Relaxed structures: TiMoSiGe

In TiMoSiGe, one Ge atom in 8 was replaced by As or In. All runs used one cell of 32 atoms, in which the atoms and the lattice relaxed.

As substituting for Ge in TiMoSiGe (Pmm2), 1 in 8, relaxed in r2SCAN:
32
Lattice="-6.0805 -0.0008 -5.277 6.0805 -0.0008 -5.277 0 -7.7065 -0.0012" pbc="T T T"
Ti -1.525 -3.783 -8.131
Ti 1.525 -3.783 -8.131
Mo -1.511 -0.076 -8.104
Mo 1.511 -0.076 -8.104
Ge -2.998 -5.816 -7.293
Ge 2.998 -5.816 -7.293
Ge 0 -5.809 -7.185
As 0 -1.892 -7.236
Ge -3.103 -1.89 -7.14
Ge 3.103 -1.89 -7.14
Mo -3.03 -7.626 -5.434
Mo 3.03 -7.626 -5.434
Ti -3.03 -3.95 -5.415
Ti 3.03 -3.95 -5.415
Ti 0 -3.736 -5.406
Mo 0 -0.109 -5.44
Si -1.412 -5.868 -4.576
Si 1.412 -5.868 -4.576
Si -4.477 -1.838 -4.64
Si 4.477 -1.838 -4.64
Si -4.61 -5.869 -4.531
Si 4.61 -5.869 -4.531
Si -1.629 -1.837 -4.527
Si 1.629 -1.837 -4.527
Ti -1.514 -3.875 -2.85
Ti 1.514 -3.875 -2.85
Mo -1.519 -7.687 -2.824
Mo 1.519 -7.687 -2.824
Ge 0 -1.891 -1.975
Ge 0 -5.812 -1.868
Ti 0 -3.806 -0.126
Mo 0 -0.044 -0.147

As substituting for Ge in TiMoSiGe (Pmm2), 1 in 8, relaxed in PBEsol:
32
Lattice="-5.9748 -0.0005 -5.1944 5.9748 -0.0005 -5.1944 0 -7.7881 -0.0007" pbc="T T T"
Ti -1.494 -3.84 -7.999
Ti 1.494 -3.84 -7.999
Mo -1.486 -0.062 -7.974
Mo 1.486 -0.062 -7.974
Ge -2.957 -5.87 -7.149
Ge 0 -5.872 -7.083
Ge 2.957 -5.87 -7.149
As 0 -1.912 -7.115
Ge -3.041 -1.916 -7.048
Ge 3.041 -1.916 -7.048
Mo -2.976 -7.738 -5.351
Mo 2.976 -7.738 -5.351
Mo 0 -0.085 -5.359
Ti -2.979 -3.951 -5.333
Ti 2.979 -3.951 -5.333
Ti 0 -3.811 -5.335
Si -4.43 -1.868 -4.553
Si 4.43 -1.868 -4.553
Si -4.505 -5.919 -4.467
Si -1.419 -5.918 -4.506
Si 1.419 -5.918 -4.506
Si 4.505 -5.919 -4.467
Si -1.571 -1.868 -4.456
Si 1.571 -1.868 -4.456
Mo -1.493 -7.769 -2.779
Mo 1.493 -7.769 -2.779
Ti -1.489 -3.913 -2.806
Ti 1.489 -3.913 -2.806
Ge 0 -5.868 -1.853
Ge 0 -1.916 -1.931
Ti 0 -3.87 -0.13
Mo 0 -0.024 -0.145

In substituting for Ge in TiMoSiGe (Pmm2), 1 in 8, relaxed in r2SCAN:
32
Lattice="-6.0395 -0.0003 -5.2918 6.0395 -0.0003 -5.2918 0 -7.8141 -0.0005" pbc="T T T"
Mo -1.53 -7.663 -8.172
Mo 1.53 -7.663 -8.172
Ti -1.567 -4.067 -8.237
Ti 1.567 -4.067 -8.237
Ge -2.946 -1.916 -7.407
Ge 2.946 -1.916 -7.407
Ge 0 -5.873 -7.21
Ge -3.051 -5.894 -7.088
Ge 3.051 -5.894 -7.088
In 0 -1.983 -7.145
Mo -3 -0.144 -5.474
Mo 3 -0.144 -5.474
Mo 0 -7.626 -5.371
Ti -3.003 -3.745 -5.446
Ti 3.003 -3.745 -5.446
Ti 0 -4.118 -5.307
Si -4.474 -5.964 -4.72
Si 4.474 -5.964 -4.72
Si -1.708 -5.955 -4.543
Si 1.708 -5.955 -4.543
Si -4.568 -1.855 -4.49
Si -1.35 -1.856 -4.542
Si 1.35 -1.856 -4.542
Si 4.568 -1.855 -4.49
Mo -1.51 -7.802 -2.816
Mo 1.51 -7.802 -2.816
Ti -1.504 -3.908 -2.838
Ti 1.504 -3.908 -2.838
Ge 0 -5.894 -1.962
Ge 0 -1.914 -1.9
Mo 0 -0.002 -0.17
Ti 0 -3.903 -0.141

In substituting for Ge in TiMoSiGe (Pmm2), 1 in 8, relaxed in PBEsol:
32
Lattice="-5.9284 -0.0006 -5.1784 5.9284 -0.0006 -5.1784 0 -7.9484 -0.0009" pbc="T T T"
Mo -1.51 -7.841 -7.985
Mo 1.51 -7.841 -7.985
Ti -1.544 -4.083 -8.036
Ti 1.544 -4.083 -8.036
Ge -2.929 -1.953 -7.178
Ge 2.929 -1.953 -7.178
Ge 0 -5.97 -7.079
Ge -2.999 -5.994 -6.983
Ge 2.999 -5.994 -6.983
In 0 -2.013 -7.035
Mo 0 -7.813 -5.289
Ti -2.952 -3.893 -5.326
Ti 2.952 -3.893 -5.326
Mo -2.949 -0.082 -5.349
Mo 2.949 -0.082 -5.349
Ti 0 -4.116 -5.23
Si -4.419 -6.05 -4.571
Si 4.419 -6.05 -4.571
Si -1.376 -1.897 -4.46
Si 1.376 -1.897 -4.46
Si -1.602 -6.046 -4.447
Si 1.602 -6.046 -4.447
Si -4.45 -1.899 -4.429
Si 4.45 -1.899 -4.429
Mo -1.473 -7.947 -2.759
Mo 1.473 -7.947 -2.759
Ti -1.472 -3.971 -2.784
Ti 1.472 -3.971 -2.784
Ge 0 -5.991 -1.915
Ge 0 -1.954 -1.853
Mo 0 -0.004 -0.159
Ti 0 -3.97 -0.144
